Relaxed structures: Ga4PAs2Sb

One point defect at a time was put into Ga4PAs2Sb: P vacancy; Ga vacancy (next to 1 As and 3 Sb); As-on-Ga antisite (next to 3 As and 1 P). The perfect cell has 32 atoms. Its lattice was held, and the atoms relaxed.

Ga4PAs2Sb (P3m1), relaxed in PBE (VASP):
{"group": "P3m1", "cell": {"a": 4.092, "c": 13.513}, "sites": [["As", "1a", 0, 0, 0.0597], ["As", "1c", "2/3", "1/3", 0.3056], ["Ga", "1a", 0, 0, 0.2446], ["Ga", "1a", 0, 0, 0.7666], ["Ga", "1c", "2/3", "1/3", 0.4895], ["Ga", "1c", "2/3", "1/3", 0.9983], ["P", "1c", "2/3", "1/3", 0.8201], ["Sb", "1a", 0, 0, 0.5676]]}

A neutral P vacancy in Ga4PAs2Sb (P3m1), 32-atom cell, relaxed in PBE (VASP):
31
Lattice="8.1843 0 0 -4.0922 7.0878 0 0 0 13.5134" pbc="T T T"
Ga 0.016 2.367 0.61
P 4.086 2.379 2.383
P -2.061 5.897 2.383
P 2.059 5.891 2.383
Ga 2.004 1.201 2.953
Ga 6.123 1.171 2.999
Ga -0.003 4.681 2.956
Ga 4.095 4.725 3.123
Sb 2.033 1.184 5.725
Sb 6.139 1.183 5.75
Sb 0 4.709 5.727
Sb 4.096 4.726 5.841
Ga 4.08 2.334 6.907
Ga 0.002 2.36 6.897
Ga -2.013 5.922 6.904
Ga 2.018 5.912 6.906
As 4.094 2.349 9.403
As 0.003 2.362 9.374
As -2.031 5.913 9.4
As 2.036 5.913 9.403
Ga 4.094 4.725 10.198
Ga 2.029 1.192 10.269
Ga 6.162 1.194 10.273
Ga 0.003 4.702 10.269
As 4.096 4.726 12.681
As 1.982 1.223 12.786
As 6.224 1.228 12.792
As 0.006 4.644 12.786
Ga 4.101 2.347 13.49
Ga -2.029 5.913 13.492
Ga 2.038 5.918 13.49

A neutral Ga vacancy (next to 1 As and 3 Sb) in Ga4PAs2Sb (P3m1), 32-atom cell, relaxed in PBE (VASP):
{"group": "P3m1", "cell": {"a": 8.184, "c": 13.513}, "sites": [["As", "1a", 0, 0, 0.6738], ["As", "1c", "2/3", "1/3", 0.939], ["As", "3d", 0.0036, 0.5018, 0.6953], ["As", "3d", 0.1664, 0.3328, 0.9397], ["Ga", "1a", 0, 0, 0.0012], ["Ga", "1c", "2/3", "1/3", 0.2316], ["Ga", "1c", "2/3", "1/3", 0.7518], ["Ga", "3d", 0.0002, 0.5001, 0.0019], ["Ga", "3d", 0.0077, 0.5039, 0.5117], ["Ga", "3d", 0.1588, 0.3175, 0.7535], ["Ga", "3d", 0.1654, 0.3308, 0.2373], ["P", "1a", 0, 0, 0.1784], ["P", "3d", 0.0013, 0.5007, 0.1812], ["Sb", "1c", "2/3", "1/3", 0.4316], ["Sb", "3d", 0.1411, 0.2822, 0.4374]]}

A neutral As-on-Ga antisite (next to 3 As and 1 P) in Ga4PAs2Sb (P3m1), 32-atom cell, relaxed in PBE (VASP):
{"group": "P3m1", "cell": {"a": 8.184, "c": 13.513}, "sites": [["As", "1a", 0, 0, 0.6969], ["As", "1a", 0, 0, 0.9989], ["As", "1c", "2/3", "1/3", 0.9398], ["As", "3d", 0.1758, 0.3517, 0.9391], ["As", "3d", 0.5003, 0.0006, 0.6932], ["Ga", "1a", 0, 0, 0.5122], ["Ga", "1c", "2/3", "1/3", 0.2349], ["Ga", "1c", "2/3", "1/3", 0.7544], ["Ga", "3d", 0.0002, 0.5001, 0.5092], ["Ga", "3d", 0.1671, 0.3342, 0.2333], ["Ga", "3d", 0.1683, 0.3365, 0.7545], ["Ga", "3d", 0.5013, 0.0026, 0.0042], ["P", "1a", 0, 0, 0.1818], ["P", "3d", 0.5003, 0.0005, 0.1809], ["Sb", "1c", "2/3", "1/3", 0.4327], ["Sb", "3d", 0.166, 0.332, 0.4325]]}
